Crystal record: Cd2BiBr (P3m1)

This crystal was derived from Cd2AsBr (P3m1; itself made from CdSe by substitution) by replacing As by Bi.

Method
VASP relaxed the cell in PBEsol, with PBE PAW potentials (Br, Cd, Bi_d), a 450 eV cutoff, Gaussian smearing of 0.1 eV. A copy was also relaxed with the machine-learned potential SevenNet-0.

Computing times, on virtual CPUs of a shared server
Method | k-points | One run
PBEsol (VASP) | 10×10×6 | 2.1 min on 1 CPU
LAK (VASP) | 10×10×6 | 4.7 min on 4 CPUs
HSEsol (VASP) | 6×6×3 | 5.5 min on 16 CPUs
SevenNet-0 | n/a | under 1 s on 1 CPU
One run is the wall time to compute the 4-atom cell from scratch, at fixed geometry with those k-points, plus any analysis of its bands, orbitals and charges, which differs between methods.

A machine-learned potential finds that this structure, once disturbed, distorts and gains at least 28 meV per atom. The density of states is a broadened average over interpolated bands, and can be 20% or more from the value at the Fermi level itself. The formation energy's elemental references include the Br2 molecule. The Fermi velocity is from interpolated bands, which at times puts it 10 to 20% too low.

Structure
The crystal is trigonal (P3m1). Its primitive cell in fractional coordinates:
a, b, c = 4.865, 4.865, 6.85 Å; α, β, γ = 90°, 90°, 120°
Bi 0 0 0.9249
Br 0.6667 0.3333 0.379
Cd 0 0 0.5146
Cd 0.6667 0.3333 0.9333

Properties
Property | Method and value
Formation energy (eV/atom) | PBEsol gives −0.172, SevenNet-0 gives −0.305
Volume per atom (Å³) | PBEsol gives 35.11, SevenNet-0 gives 37.90
Bulk modulus (GPa) | SevenNet-0 gives 34
Density of states at E_F (states/eV per atom) | PBEsol gives 0.19
Mean Fermi velocity (10⁵ m/s) | PBEsol gives 4.4

It has no band gap in PBEsol.

Stability
At 0 K, SevenNet-0 finds it unstable, with imaginary vibration in a supercell of 32 atoms (down to 42i cm⁻¹).